Relaxed structures: RuSi

Hydrostatic pressure was applied to RuSi. The atoms and the lattice relaxed at each pressure.

RuSi (P213), relaxed in PBE (our DFT code):
{"group": "P2_13", "cell": {"a": 4.736}, "sites": [["Ru", "4a", 0.1291, 0.1291, 0.1291], ["Si", "4a", 0.1624, 0.3376, 0.6624]]}

RuSi (P213), at 1.5 GPa, relaxed in PBE (our DFT code):
{"group": "P2_13", "cell": {"a": 4.724}, "sites": [["Ru", "4a", 0.13, 0.13, 0.13], ["Si", "4a", 0.1622, 0.3378, 0.6622]]}

RuSi (P213), at 1.5 GPa, relaxed in PBEsol (VASP):
{"group": "P2_13", "cell": {"a": 4.682}, "sites": [["Ru", "4a", 0.1321, 0.1321, 0.1321], ["Si", "4a", 0.1614, 0.3386, 0.6614]]}

RuSi (P213), at 3 GPa, relaxed in PBE (our DFT code):
{"group": "P2_13", "cell": {"a": 4.714}, "sites": [["Ru", "4a", 0.1305, 0.1305, 0.1305], ["Si", "4a", 0.1619, 0.3381, 0.6619]]}

RuSi (P213), at 3 GPa, relaxed in PBEsol (VASP):
{"group": "P2_13", "cell": {"a": 4.672}, "sites": [["Ru", "4a", 0.1325, 0.1325, 0.1325], ["Si", "4a", 0.1612, 0.3388, 0.6612]]}

RuSi (P213), at 4.5 GPa, relaxed in PBE (our DFT code):
{"group": "P2_13", "cell": {"a": 4.703}, "sites": [["Ru", "4a", 0.131, 0.131, 0.131], ["Si", "4a", 0.1616, 0.3384, 0.6616]]}

RuSi (P213), at 4.5 GPa, relaxed in PBEsol (VASP):
{"group": "P2_13", "cell": {"a": 4.663}, "sites": [["Ru", "4a", 0.133, 0.133, 0.133], ["Si", "4a", 0.161, 0.339, 0.661]]}

RuSi (P213), at 6 GPa, relaxed in PBE (our DFT code):
{"group": "P2_13", "cell": {"a": 4.693}, "sites": [["Ru", "4a", 0.1316, 0.1316, 0.1316], ["Si", "4a", 0.1614, 0.3386, 0.6614]]}

RuSi (P213), at 6 GPa, relaxed in PBEsol (VASP):
{"group": "P2_13", "cell": {"a": 4.654}, "sites": [["Ru", "4a", 0.1335, 0.1335, 0.1335], ["Si", "4a", 0.1608, 0.3392, 0.6608]]}

RuSi (P213), at 6 GPa, relaxed in r2SCAN (VASP):
{"group": "P2_13", "cell": {"a": 4.669}, "sites": [["Ru", "4a", 0.1317, 0.1317, 0.1317], ["Si", "4a", 0.1614, 0.3386, 0.6614]]}
